K6TiMn2F18 (P-3m1)

The starting structure is that of Na2TiF6 (P-3m1), with the Ti on one of its sites replaced by Mn, and Na replaced by K.

Method
VASP relaxed the atoms and the lattice in PBE+U, with PBE PAW potentials (F, K_sv, Ti_pv, Mn_pv), a 520 eV cutoff, Gaussian smearing of 0.05 eV, U = 3.9 eV on Mn d and 3×3×5 k-points along the computed cell's own vectors. r2SCAN was run once at that geometry, with no U, from the same starting spins. The spins are collinear and spin–orbit coupling is left out, so no moment has an orbital part. An atom's moment is the part within a sphere round it, so the atoms' moments needn't add up to the cell's. In a test, such moments on V to Ni lay typically 0.2 to 0.4 μB from measured ordered moments. In a test, a search of spin orders like the one below ended with antiparallel spins for three in four known antiferromagnets, and with parallel ones for seven in eight ferromagnets.

Computing times, on virtual CPUs of a shared Intel Xeon server
Method | k-points | Work | Runs | Total CPU time
PBE+U (VASP) | 3×3×5 | 1 cell of 27 atoms, relaxed | 3 | 2.8 h
r2SCAN (VASP) | 3×3×5 | 1 cell of 27 atoms, fixed geometry | 1 | 1.8 h
A total includes any relaxation, mostly from another method's geometry, and further runs for band edges, spin states, other properties or references, whose cells and meshes can differ.

A machine-learned potential finds that the relaxed structure, once disturbed, distorts and gains about 57 meV per atom or more. The PBE+U formation energy is against the pure elements, each relaxed by the same method but with no U on Mn. It includes the fitted corrections of Wang et al. (2021) that the Materials Project uses: −0.462 eV for each F and −1.668 eV for each Mn. In a test on known compounds, such values lay typically 0.05 eV per atom from measured enthalpies, and over 0.18 in one case of ten. It doesn't show whether the crystal is stable against other compounds.

Structure
The crystal is trigonal (P-3m1). Its 27-atom cell in POSCAR format:
K6TiMn2F18
1.0
10.6966 0 0
-5.3483 9.2635 0
0 0 4.9028
F K Ti Mn
18 6 1 2
Direct
0.584 0.416 0.7043
0.584 0.1679 0.7043
0.832 0.416 0.7043
0.1679 0.584 0.2957
0.416 0.832 0.2957
0.416 0.584 0.2957
0.7491 0.2509 0.2782
0.7491 0.4982 0.2782
0.5018 0.2509 0.2782
0.0858 0.9142 0.2118
0.0858 0.1716 0.2118
0.8284 0.9142 0.2118
0.1716 0.0858 0.7882
0.9142 0.8284 0.7882
0.9142 0.0858 0.7882
0.2509 0.7491 0.7218
0.2509 0.5018 0.7218
0.4982 0.7491 0.7218
0.344 0.344 0
0 0.656 0
0.656 0 0
0.656 0.656 0
0 0.344 0
0.344 0 0
0 0 0
0.6667 0.3333 0.4918
0.3333 0.6667 0.5082

Spin moments in μB, in the same order of atoms:
PBE+U: 0.00 0.00 0.00 0.00 0.00 0.00 0.00 0.00 0.00 0.00 0.00 0.00 0.00 0.00 0.00 0.00 0.00 0.00 0.00 0.00 0.00 0.00 0.00 0.00 0.00 2.98 2.98
r2SCAN: 0.02 0.02 0.02 0.02 0.02 0.02 0.02 0.02 0.02 0.00 0.00 0.00 0.00 0.00 0.00 0.02 0.02 0.02 0.00 0.00 0.00 0.00 0.00 0.00 0.00 2.83 2.83

Results
Net spin moment of the 27-atom cell: PBE+U gives 6.00 μB, r2SCAN gives 6.00 μB
Formation energy: PBE+U gives −3.071 eV/atom
Volume: PBE+U gives 17.99 Å³ per atom

In PBE+U the state given has parallel spins, and a gap at the computed k-points. Its spins started with sizes of 0.6 μB on Ti and 5 μB on Mn. The crystal was first relaxed from a start with parallel spins, and one other pattern of signs was then tried at that geometry. The first state is the one given. The other had antiparallel spins that cancel, and lay within 1 meV per atom of Mn of it, above or below. So small a difference leaves the true order open. The relaxation kept the symmetry of the atoms and their starting spins. Any distortions of under 0.02 Å were then averaged out.